Computed properties of MgSn2ZnTe4 (Pmm2)

This crystal was built from MgCd2ZnTe4 (Pmm2; itself made from MgCdTe2 by substitution) by replacing Cd by Sn.

Method
We optimised the atoms and lattice with plane-wave HSE06 in VASP, keeping the symmetry. For comparison we relaxed it with r2SCAN (VASP) and the machine-learned potential PET-OMAD-S.

Computing times, on virtual CPUs of a shared Intel Xeon server
Method | k-points | One run
HSE06 (VASP) | 4×2×3 | 5.2 min on 16 CPUs
r2SCAN (VASP) | 6×3×4 | 8 min on 2 CPUs
SCAN (VASP) | 6×3×4 | 9.8 min on 1 CPU
B3LYP (VASP) | 4×2×3 | 2.9 min on 16 CPUs
PET-OMAD-S | n/a | under 1 s on 1 CPU
One run is the wall time to compute the 8-atom cell from scratch, at fixed geometry with those k-points, plus any analysis of its bands, orbitals and charges, which differs between methods. Semilocal runs correct the energies, forces and stresses of HSE06 (VASP) for a coarse k-mesh, and a single run's time leaves them out.

A machine-learned potential finds that this structure, once disturbed, distorts and gains at least 99 meV per atom. Spin-orbit coupling is left out of the properties listed below, though the crystal holds Te. The HSE06 k-mesh is coarse, which can put its gap about 0.05 eV off.

Structure
data_MgSn2ZnTe4
_symmetry_space_group_name_H-M 'Pmm2'
_symmetry_Int_Tables_number 25
_cell_length_a 4.596
_cell_length_b 8.612
_cell_length_c 7.209
_cell_angle_alpha 90
_cell_angle_beta 90
_cell_angle_gamma 90
loop_
_atom_site_label
_atom_site_fract_x
_atom_site_fract_y
_atom_site_fract_z
Mg1 0.5 0.5 0.4476
Zn1 0.5 0 0.5505
Sn1 0 0.2022 0.9841
Te1 0.5 0.2712 0.7284
Te2 0 0 0.3653
Te3 0 0.5 0.2115

Properties
Property | HSE06 | r2SCAN | PET-OMAD-S
Band gap (eV) | 0.64 | 0.37 | n/a
Formation energy (eV/atom) | −0.357 | −0.347 | −0.258
Volume per atom (Å³) | 35.66 | 35.55 | 34.24
Harmonic-mean electron mass (m_e) | n/a | 0.285 | n/a
Harmonic-mean hole mass (m_e) | n/a | 0.42 | n/a
Highest TO phonon at Γ (cm⁻¹) | n/a | n/a | 255

In HSE06 the gap is indirect. The hybrid B3LYP in the program VASP disagrees on the band gap, giving 1.09 eV. PBEsol in the program VASP disagrees on the band gap, giving 0.09 eV.

Stability
At 0 K, PBEsol in the program VASP finds a vibration that is very soft or unstable.